Relaxed structures: Ca2TaO4

In Ca2TaO4, every Ta atom was replaced by Mn, Nb or Hf. Each began in the structure of Ca2TaO4, and the atoms and the lattice relaxed within its symmetry.

Ca2TaO4 (I4/mmm), unstable to distortion according to a learned potential, relaxed in HSE06:
{"group": "I4/mmm", "cell": {"a": 3.975, "c": 11.918}, "sites": [["Ca", "4e", 0, 0, 0.3536], ["O", "4c", 0, 0.5, 0], ["O", "4e", 0, 0, 0.1695], ["Ta", "2a", 0, 0, 0]]}

Ca2MnO4 (I4/mmm), spin-polarized, not the ground state, unstable to distortion according to a learned potential, relaxed in r2SCAN:
{"group": "I4/mmm", "cell": {"a": 3.701, "c": 11.768}, "sites": [["Ca", "4e", 0, 0, 0.3553], ["Mn", "2a", 0, 0, 0], ["O", "4c", 0, 0.5, 0], ["O", "4e", 0, 0, 0.1624]]}

Ca2MnO4 (I4/mmm), spin-polarized, not the ground state, unstable to distortion according to a learned potential, relaxed in PBEsol:
{"group": "I4/mmm", "cell": {"a": 3.688, "c": 11.686}, "sites": [["Ca", "4e", 0, 0, 0.3555], ["Mn", "2a", 0, 0, 0], ["O", "4c", 0, 0.5, 0], ["O", "4e", 0, 0, 0.1629]]}

Ca2MnO4 (I4/mmm), spin-polarized, not the ground state, unstable to distortion according to a learned potential, relaxed in HSE06:
{"group": "I4/mmm", "cell": {"a": 3.695, "c": 11.759}, "sites": [["Ca", "4e", 0, 0, 0.3551], ["Mn", "2a", 0, 0, 0], ["O", "4c", 0, 0.5, 0], ["O", "4e", 0, 0, 0.1617]]}

Ca2NbO4 (I4/mmm), unstable to distortion according to a learned potential, relaxed in HSE06:
{"group": "I4/mmm", "cell": {"a": 3.969, "c": 11.907}, "sites": [["Ca", "4e", 0, 0, 0.3543], ["Nb", "2a", 0, 0, 0], ["O", "4c", 0, 0.5, 0], ["O", "4e", 0, 0, 0.17]]}

Ca2HfO4 (I4/mmm), unstable to distortion according to a learned potential, relaxed in HSE06:
{"group": "I4/mmm", "cell": {"a": 4.059, "c": 12.047}, "sites": [["Ca", "4e", 0, 0, 0.3517], ["Hf", "2a", 0, 0, 0], ["O", "4c", 0, 0.5, 0], ["O", "4e", 0, 0, 0.1719]]}

Ca2MnO4 (I4/mmm), held on the lattice of Ca2TaO4, spin-polarized, relaxed in r2SCAN:
{"group": "I4/mmm", "cell": {"a": 3.973, "c": 11.933}, "sites": [["Ca", "4e", 0, 0, 0.358], ["Mn", "2a", 0, 0, 0], ["O", "4c", 0, 0.5, 0], ["O", "4e", 0, 0, 0.16]]}

Ca2MnO4 (I4/mmm), held on the lattice of Ca2TaO4, spin-polarized, relaxed in PBEsol:
{"group": "I4/mmm", "cell": {"a": 3.967, "c": 11.851}, "sites": [["Ca", "4e", 0, 0, 0.3588], ["Mn", "2a", 0, 0, 0], ["O", "4c", 0, 0.5, 0], ["O", "4e", 0, 0, 0.1602]]}

Ca2MnO4 (I4/mmm), held on the lattice of Ca2TaO4, spin-polarized, relaxed in HSE06:
{"group": "I4/mmm", "cell": {"a": 3.975, "c": 11.919}, "sites": [["Ca", "4e", 0, 0, 0.3578], ["Mn", "2a", 0, 0, 0], ["O", "4c", 0, 0.5, 0], ["O", "4e", 0, 0, 0.1592]]}
